Relaxed structures: Ti4AlN3

The amount of B in Ti4AlN3 was varied, by putting it in place of one N atom (site 2 of 2) in cells of 64 and 16 atoms. In each cell the atoms and the lattice relaxed.

Ti4AlN3 (P63/mmc), relaxed in SCAN+rVV10 (VASP):
{"group": "P6_3/mmc", "cell": {"a": 2.979, "c": 23.371}, "sites": [["Al", "2c", "1/3", "2/3", 0.25], ["N", "2a", 0, 0, 0], ["N", "4f", "1/3", "2/3", 0.6051], ["Ti", "4e", 0, 0, 0.1543], ["Ti", "4f", "1/3", "2/3", 0.0538]]}

B substituting for N (site 2 of 2) in Ti4AlN3 (P63/mmc), 4.17% B, spin-polarized, relaxed in r2SCAN (our DFT code):
{"group": "P3m1", "cell": {"a": 5.978, "c": 23.396}, "sites": [["Al", "1a", 0, 0, 0.2497], ["Al", "1c", "2/3", "1/3", 0.7514], ["Al", "3d", 0, 0.5, 0.2497], ["Al", "3d", 0.1677, 0.3353, 0.7505], ["B", "1a", 0, 0, 0.6072], ["N", "1a", 0, 0, 0.8951], ["N", "1b", "1/3", "2/3", 0.0003], ["N", "1b", "1/3", "2/3", 0.4984], ["N", "1c", "2/3", "1/3", 0.1053], ["N", "1c", "2/3", "1/3", 0.3941], ["N", "3d", 0.1666, 0.3333, 0.3943], ["N", "3d", 0.1667, 0.3333, 0.1053], ["N", "3d", 0.3333, 0.1666, 0.0003], ["N", "3d", 0.3349, 0.1675, 0.4988], ["N", "3d", 0.5001, 0.0001, 0.8951], ["N", "3d", 0.5001, 0.0002, 0.6052], ["Ti", "1a", 0, 0, 0.0541], ["Ti", "1a", 0, 0, 0.4455], ["Ti", "1b", "1/3", "2/3", 0.1544], ["Ti", "1b", "1/3", "2/3", 0.3449], ["Ti", "1b", "1/3", "2/3", 0.6538], ["Ti", "1b", "1/3", "2/3", 0.8466], ["Ti", "1c", "2/3", "1/3", 0.5541], ["Ti", "1c", "2/3", "1/3", 0.9463], ["Ti", "3d", 0.1661, 0.3321, 0.5531], ["Ti", "3d", 0.1666, 0.3332, 0.9464], ["Ti", "3d", 0.3331, 0.1665, 0.3449], ["Ti", "3d", 0.3332, 0.1666, 0.8462], ["Ti", "3d", 0.3333, 0.1666, 0.1544], ["Ti", "3d", 0.343, 0.1715, 0.6556], ["Ti", "3d", 0.5, 0, 0.0541], ["Ti", "3d", 0.5002, 0.0004, 0.4457]]}

B substituting for N (site 2 of 2) in Ti4AlN3 (P63/mmc), 4.17% B, spin-polarized, relaxed in PBEsol (our DFT code):
{"group": "P3m1", "cell": {"a": 5.943, "c": 23.255}, "sites": [["Al", "1a", 0, 0, 0.2497], ["Al", "1c", "2/3", "1/3", 0.7514], ["Al", "3d", 0.0001, 0.5, 0.2497], ["Al", "3d", 0.1674, 0.3349, 0.7505], ["B", "1a", 0, 0, 0.6071], ["N", "1a", 0, 0, 0.8949], ["N", "1b", "1/3", "2/3", 0.0003], ["N", "1b", "1/3", "2/3", 0.4984], ["N", "1c", "2/3", "1/3", 0.1056], ["N", "1c", "2/3", "1/3", 0.3938], ["N", "3d", 0.1666, 0.3332, 0.3941], ["N", "3d", "1/6", 0.3333, 0.1055], ["N", "3d", 0.3333, 0.1666, 0.0004], ["N", "3d", 0.3348, 0.1674, 0.4988], ["N", "3d", 0.5, 0.0001, 0.8949], ["N", "3d", 0.5001, 0.0002, 0.6054], ["Ti", "1a", 0, 0, 0.054], ["Ti", "1a", 0, 0, 0.4455], ["Ti", "1b", "1/3", "2/3", 0.154], ["Ti", "1b", "1/3", "2/3", 0.3453], ["Ti", "1b", "1/3", "2/3", 0.6533], ["Ti", "1b", "1/3", "2/3", 0.847], ["Ti", "1c", "2/3", "1/3", 0.554], ["Ti", "1c", "2/3", "1/3", 0.9464], ["Ti", "3d", 0.1666, 0.3332, 0.9465], ["Ti", "3d", 0.1668, 0.3337, 0.5528], ["Ti", "3d", 0.333, 0.1665, 0.3453], ["Ti", "3d", 0.3332, 0.1666, 0.8466], ["Ti", "3d", 0.3333, 0.1666, 0.1541], ["Ti", "3d", 0.3434, 0.1717, 0.6554], ["Ti", "3d", 0.5, 0, 0.054], ["Ti", "3d", 0.5003, 0.0006, 0.4458]]}

B substituting for N (site 2 of 2) in Ti4AlN3 (P63/mmc), 4.17% B, spin-polarized, relaxed in HSE06 (our DFT code):
{"group": "P3m1", "cell": {"a": 5.946, "c": 23.265}, "sites": [["Al", "1a", 0, 0, 0.2497], ["Al", "1c", "2/3", "1/3", 0.7514], ["Al", "3d", 0, 0.5, 0.2497], ["Al", "3d", 0.1673, 0.3346, 0.7505], ["B", "1a", 0, 0, 0.607], ["N", "1a", 0, 0, 0.8952], ["N", "1b", "1/3", "2/3", 0.0004], ["N", "1b", "1/3", "2/3", 0.4984], ["N", "1c", "2/3", "1/3", 0.1053], ["N", "1c", "2/3", "1/3", 0.3942], ["N", "3d", 0.1666, 0.3332, 0.3944], ["N", "3d", 0.1667, 0.3334, 0.1053], ["N", "3d", 0.3332, 0.1666, 0.0004], ["N", "3d", 0.3348, 0.1674, 0.4987], ["N", "3d", 0.5, 0, 0.8953], ["N", "3d", 0.5001, 0.0002, 0.6051], ["Ti", "1a", 0, 0, 0.0544], ["Ti", "1a", 0, 0, 0.4452], ["Ti", "1b", "1/3", "2/3", 0.1544], ["Ti", "1b", "1/3", "2/3", 0.3449], ["Ti", "1b", "1/3", "2/3", 0.6537], ["Ti", "1b", "1/3", "2/3", 0.8468], ["Ti", "1c", "2/3", "1/3", 0.5541], ["Ti", "1c", "2/3", "1/3", 0.9461], ["Ti", "3d", 0, 0.5, 0.0544], ["Ti", "3d", 0.1662, 0.3324, 0.5531], ["Ti", "3d", 0.1665, 0.3331, 0.9462], ["Ti", "3d", 0.3332, 0.1666, 0.3448], ["Ti", "3d", 0.3333, 0.1666, 0.1545], ["Ti", "3d", 0.3333, 0.1667, 0.8462], ["Ti", "3d", 0.3436, 0.1718, 0.6555], ["Ti", "3d", 0.5002, 0.0004, 0.4455]]}

B substituting for N (site 2 of 2) in Ti4AlN3 (P63/mmc), 16.7% B, relaxed in r2SCAN (our DFT code):
16
Lattice="3.0087 0 0 -1.5043 2.6056 0 0 0 23.6001" pbc="T T T"
N 0 0 0.051
Ti 0 1.737 1.301
N 1.504 0.869 2.498
Ti 0 0 3.642
Al 0 1.737 5.868
Ti 0 0 8.092
N 1.504 0.869 9.229
Ti 0 1.737 10.446
N 0 0 11.666
Ti 1.504 0.869 12.913
B 0 1.737 14.278
Ti 0 0 15.518
Al 1.504 0.869 17.831
Ti 0 0 20.067
N 0 1.737 21.198
Ti 1.504 0.869 22.402

B substituting for N (site 2 of 2) in Ti4AlN3 (P63/mmc), 16.7% B, relaxed in PBEsol (our DFT code):
16
Lattice="2.9903 0 0 -1.4952 2.5897 0 0 0 23.4562" pbc="T T T"
N 0 0 0.052
Ti 0 1.726 1.292
N 1.495 0.863 2.488
Ti 0 0 3.611
Al 0 1.726 5.832
Ti 0 0 8.052
N 1.495 0.863 9.167
Ti 0 1.726 10.382
N 0 0 11.599
Ti 1.495 0.863 12.817
B 0 1.726 14.187
Ti 0 0 15.429
Al 1.495 0.863 17.722
Ti 0 0 19.955
N 0 1.726 21.066
Ti 1.495 0.863 22.268

B substituting for N (site 2 of 2) in Ti4AlN3 (P63/mmc), 16.7% B, relaxed in LDA (VASP):
16
Lattice="2.9701 0 0 -1.485 2.5721 0 0 0 23.271" pbc="T T T"
N 0 0 0.051
Ti 0 1.715 1.282
N 1.485 0.857 2.473
Ti 0 0 3.586
Al 0 1.715 5.787
Ti 0 0 7.987
N 1.485 0.857 9.092
Ti 0 1.715 10.301
N 0 0 11.51
Ti 1.485 0.857 12.715
B 0 1.715 14.079
Ti 0 0 15.312
Al 1.485 0.857 17.58
Ti 0 0 19.793
N 0 1.715 20.894
Ti 1.485 0.857 22.09

B substituting for N (site 2 of 2) in Ti4AlN3 (P63/mmc), 16.7% B, relaxed in SCAN+rVV10 (VASP):
16
Lattice="3.0056 0 0 -1.5028 2.6029 0 0 0 23.5451" pbc="T T T"
N 0 0 0.045
Ti 0 1.735 1.291
N 1.503 0.868 2.487
Ti 0 0 3.638
Al 0 1.735 5.853
Ti 0 0 8.066
N 1.503 0.868 9.209
Ti 0 1.735 10.424
N 0 0 11.646
Ti 1.503 0.868 12.893
B 0 1.735 14.252
Ti 0 0 15.496
Al 1.503 0.868 17.787
Ti 0 0 20.011
N 0 1.735 21.144
Ti 1.503 0.868 22.346
